Relaxed structures: Y3PtZn2

In Y3PtZn2, every Pt atom was replaced by Rh or Ir. Each began in the structure of Y3PtZn2, and the atoms and the lattice relaxed within its symmetry.

Y3PtZn2 (P4/mmm), relaxed in PBEsol (our DFT code):
{"group": "P4/mmm", "cell": {"a": 3.517, "c": 10.354}, "sites": [["Pt", "1d", 0.5, 0.5, 0.5], ["Y", "1a", 0, 0, 0], ["Y", "2g", 0, 0, 0.3405], ["Zn", "2h", 0.5, 0.5, 0.1655]]}

Y3PtZn2 (P4/mmm), relaxed in WC (GPAW):
{"group": "P4/mmm", "cell": {"a": 3.515, "c": 10.368}, "sites": [["Pt", "1d", 0.5, 0.5, 0.5], ["Y", "1a", 0, 0, 0], ["Y", "2g", 0, 0, 0.3401], ["Zn", "2h", 0.5, 0.5, 0.1652]]}

Y3PtZn2 (P4/mmm), relaxed in BEEF-vdW (VASP):
{"group": "P4/mmm", "cell": {"a": 3.576, "c": 10.561}, "sites": [["Pt", "1d", 0.5, 0.5, 0.5], ["Y", "1a", 0, 0, 0], ["Y", "2g", 0, 0, 0.3404], ["Zn", "2h", 0.5, 0.5, 0.1659]]}

Y3PtZn2 (P4/mmm), relaxed in r2SCAN+D3(BJ)-ATM (our DFT code):
{"group": "P4/mmm", "cell": {"a": 3.537, "c": 10.442}, "sites": [["Pt", "1d", 0.5, 0.5, 0.5], ["Y", "1a", 0, 0, 0], ["Y", "2g", 0, 0, 0.3406], ["Zn", "2h", 0.5, 0.5, 0.1656]]}

Y3PtZn2 (P4/mmm), relaxed in HSE06 (our DFT code):
{"group": "P4/mmm", "cell": {"a": 3.564, "c": 10.541}, "sites": [["Pt", "1d", 0.5, 0.5, 0.5], ["Y", "1a", 0, 0, 0], ["Y", "2g", 0, 0, 0.3417], ["Zn", "2h", 0.5, 0.5, 0.1653]]}

Y3PtZn2 (P4/mmm), relaxed in BLYP (SIESTA):
{"group": "P4/mmm", "cell": {"a": 3.601, "c": 10.604}, "sites": [["Pt", "1d", 0.5, 0.5, 0.5], ["Y", "1a", 0, 0, 0], ["Y", "2g", 0, 0, 0.341], ["Zn", "2h", 0.5, 0.5, 0.1677]]}

Y3RhZn2 (P4/mmm), relaxed in WC (GPAW):
{"group": "P4/mmm", "cell": {"a": 3.483, "c": 10.393}, "sites": [["Rh", "1d", 0.5, 0.5, 0.5], ["Y", "1a", 0, 0, 0], ["Y", "2g", 0, 0, 0.3436], ["Zn", "2h", 0.5, 0.5, 0.1679]]}

Y3RhZn2 (P4/mmm), relaxed in BEEF-vdW (VASP):
{"group": "P4/mmm", "cell": {"a": 3.546, "c": 10.572}, "sites": [["Rh", "1d", 0.5, 0.5, 0.5], ["Y", "1a", 0, 0, 0], ["Y", "2g", 0, 0, 0.3439], ["Zn", "2h", 0.5, 0.5, 0.1685]]}

Y3RhZn2 (P4/mmm), relaxed in r2SCAN+D3(BJ)-ATM (our DFT code):
{"group": "P4/mmm", "cell": {"a": 3.503, "c": 10.478}, "sites": [["Rh", "1d", 0.5, 0.5, 0.5], ["Y", "1a", 0, 0, 0], ["Y", "2g", 0, 0, 0.3441], ["Zn", "2h", 0.5, 0.5, 0.1687]]}

Y3RhZn2 (P4/mmm), relaxed in HSE06 (our DFT code):
{"group": "P4/mmm", "cell": {"a": 3.532, "c": 10.586}, "sites": [["Rh", "1d", 0.5, 0.5, 0.5], ["Y", "1a", 0, 0, 0], ["Y", "2g", 0, 0, 0.3469], ["Zn", "2h", 0.5, 0.5, 0.1702]]}

Y3RhZn2 (P4/mmm), relaxed in BLYP (SIESTA):
{"group": "P4/mmm", "cell": {"a": 3.579, "c": 10.584}, "sites": [["Rh", "1d", 0.5, 0.5, 0.5], ["Y", "1a", 0, 0, 0], ["Y", "2g", 0, 0, 0.3439], ["Zn", "2h", 0.5, 0.5, 0.17]]}

Y3IrZn2 (P4/mmm), relaxed in PBEsol (our DFT code):
{"group": "P4/mmm", "cell": {"a": 3.485, "c": 10.385}, "sites": [["Ir", "1d", 0.5, 0.5, 0.5], ["Y", "1a", 0, 0, 0], ["Y", "2g", 0, 0, 0.3453], ["Zn", "2h", 0.5, 0.5, 0.1675]]}

Y3IrZn2 (P4/mmm), relaxed in WC (GPAW):
{"group": "P4/mmm", "cell": {"a": 3.483, "c": 10.399}, "sites": [["Ir", "1d", 0.5, 0.5, 0.5], ["Y", "1a", 0, 0, 0], ["Y", "2g", 0, 0, 0.3449], ["Zn", "2h", 0.5, 0.5, 0.1673]]}

Y3IrZn2 (P4/mmm), relaxed in BEEF-vdW (VASP):
{"group": "P4/mmm", "cell": {"a": 3.543, "c": 10.586}, "sites": [["Ir", "1d", 0.5, 0.5, 0.5], ["Y", "1a", 0, 0, 0], ["Y", "2g", 0, 0, 0.3457], ["Zn", "2h", 0.5, 0.5, 0.168]]}

Y3IrZn2 (P4/mmm), relaxed in r2SCAN+D3(BJ)-ATM (our DFT code):
{"group": "P4/mmm", "cell": {"a": 3.504, "c": 10.48}, "sites": [["Ir", "1d", 0.5, 0.5, 0.5], ["Y", "1a", 0, 0, 0], ["Y", "2g", 0, 0, 0.3454], ["Zn", "2h", 0.5, 0.5, 0.1681]]}

Y3IrZn2 (P4/mmm), relaxed in HSE06 (our DFT code):
{"group": "P4/mmm", "cell": {"a": 3.526, "c": 10.615}, "sites": [["Ir", "1d", 0.5, 0.5, 0.5], ["Y", "1a", 0, 0, 0], ["Y", "2g", 0, 0, 0.3487], ["Zn", "2h", 0.5, 0.5, 0.1696]]}

Y3IrZn2 (P4/mmm), relaxed in BLYP (SIESTA):
{"group": "P4/mmm", "cell": {"a": 3.562, "c": 10.642}, "sites": [["Ir", "1d", 0.5, 0.5, 0.5], ["Y", "1a", 0, 0, 0], ["Y", "2g", 0, 0, 0.3462], ["Zn", "2h", 0.5, 0.5, 0.1684]]}
